Relaxed structures: Y2ZrSb3

Films of Y2ZrSb3 were cut with (001), (100) or (110) faces. Each has the bulk's composition, and bare surfaces. Indices refer to the conventional cell of the ordered crystal (I4/mmm). On the cubic axes of the simpler crystal in which Y and Zr aren't told apart, (001) is of the type {100}, (100) is of the type {110} and (110) is of the type {100}. The in-plane lattice was held at the bulk's, and all atoms relaxed.

The (001) surface of Y2ZrSb3 (I4/mmm), 9.0 Å film, relaxed in r2SCAN:
6
Lattice="4.2976 0 0 0 4.2976 0 0 0 19.0268" pbc="T T F"
Sb 2.149 2.149 6.441
Y 0 0 6.59
Sb 0 0 9.513
Zr 2.149 2.149 9.513
Y 0 0 12.437
Sb 2.149 2.149 12.586

The (001) surface of Y2ZrSb3 (I4/mmm), 9.0 Å film, relaxed in PBEsol:
6
Lattice="4.2395 0 0 0 4.2395 0 0 0 19.0268" pbc="T T F"
Sb 2.12 2.12 6.478
Y 0 0 6.624
Sb 0 0 9.513
Zr 2.12 2.12 9.513
Y 0 0 12.403
Sb 2.12 2.12 12.549

The (100) surface of Y2ZrSb3 (I4/mmm), 8.5 Å film, relaxed in r2SCAN:
24
Lattice="4.2976 0 0 0 18.185 0 0 0 19.3574" pbc="T T F"
Sb 2.149 0 6.256
Sb 2.149 6.28 6.278
Sb 2.149 11.905 6.278
Y 2.149 3.09 6.605
Y 2.149 15.095 6.605
Zr 2.149 9.092 7.083
Zr 0 0 8.377
Y 0 6.07 8.473
Y 0 12.115 8.473
Sb 0 2.978 8.603
Sb 0 15.207 8.603
Sb 0 9.092 8.932
Sb 2.149 0 10.426
Sb 2.149 6.114 10.754
Sb 2.149 12.071 10.754
Y 2.149 3.023 10.885
Y 2.149 15.162 10.885
Zr 2.149 9.092 10.981
Zr 0 0 12.274
Y 0 6.003 12.752
Y 0 12.182 12.752
Sb 0 2.813 13.079
Sb 0 9.092 13.101
Sb 0 15.372 13.079

The (100) surface of Y2ZrSb3 (I4/mmm), 8.5 Å film, relaxed in PBEsol:
24
Lattice="4.2395 0 0 0 17.9385 0 0 0 19.3574" pbc="T T F"
Sb 2.12 0 6.27
Sb 2.12 6.197 6.297
Sb 2.12 11.742 6.297
Y 2.12 3.046 6.64
Y 2.12 14.893 6.64
Zr 2.12 8.969 7.129
Zr 0 0 8.371
Y 0 5.982 8.501
Y 0 11.957 8.501
Sb 0 2.936 8.634
Sb 0 15.002 8.634
Sb 0 8.969 8.974
Sb 2.12 0 10.383
Sb 2.12 6.033 10.723
Sb 2.12 11.906 10.723
Y 2.12 2.988 10.856
Y 2.12 14.951 10.856
Zr 2.12 8.969 10.987
Zr 0 0 12.228
Y 0 5.924 12.717
Y 0 12.015 12.717
Sb 0 2.772 13.06
Sb 0 8.969 13.088
Sb 0 15.166 13.06

The (110) surface of Y2ZrSb3 (I4/mmm), 12.0 Å film, relaxed in r2SCAN:
24
Lattice="9.5869 -0.0019 0 -1.9254 5.7647 0 0 0 21.9907" pbc="T T F"
Sb 5.864 1.959 6.214
Sb 1.798 3.804 6.214
Sb 0 0 6.445
Y 2.898 0.968 6.54
Y 4.764 4.795 6.54
Zr -0.963 2.882 6.811
Y 5.716 1.909 9.407
Y 1.946 3.854 9.407
Zr 0 0 9.462
Sb 2.804 0.937 9.52
Sb 4.857 4.826 9.52
Sb -0.963 2.882 9.599
Sb 0 0 12.392
Sb 5.82 1.944 12.47
Zr -0.963 2.882 12.529
Sb 1.841 3.819 12.47
Y 2.909 0.971 12.584
Y 4.753 4.791 12.584
Zr 0 0 15.18
Y 5.727 1.913 15.451
Sb -0.963 2.882 15.545
Y 1.935 3.85 15.451
Sb 2.76 0.922 15.777
Sb 4.901 4.841 15.777

The (110) surface of Y2ZrSb3 (I4/mmm), 12.0 Å film, relaxed in PBEsol:
24
Lattice="9.4569 -0.0019 0 -1.8994 5.6868 0 0 0 21.9907" pbc="T T F"
Sb 5.781 1.931 6.261
Sb 1.777 3.754 6.261
Sb 0 0 6.479
Y 2.862 0.956 6.607
Y 4.695 4.729 6.607
Zr -0.95 2.843 6.866
Y 5.636 1.882 9.414
Y 1.922 3.802 9.414
Zr 0 0 9.461
Sb 2.765 0.924 9.557
Sb -0.95 2.843 9.637
Sb 4.792 4.761 9.557
Sb 0 0 12.354
Sb 5.742 1.918 12.433
Sb 1.816 3.767 12.433
Zr -0.95 2.843 12.529
Y 2.872 0.959 12.577
Y 4.686 4.726 12.577
Zr 0 0 15.124
Y 5.645 1.885 15.383
Y 1.912 3.799 15.383
Sb -0.95 2.843 15.511
Sb 2.727 0.911 15.729
Sb 4.831 4.774 15.729
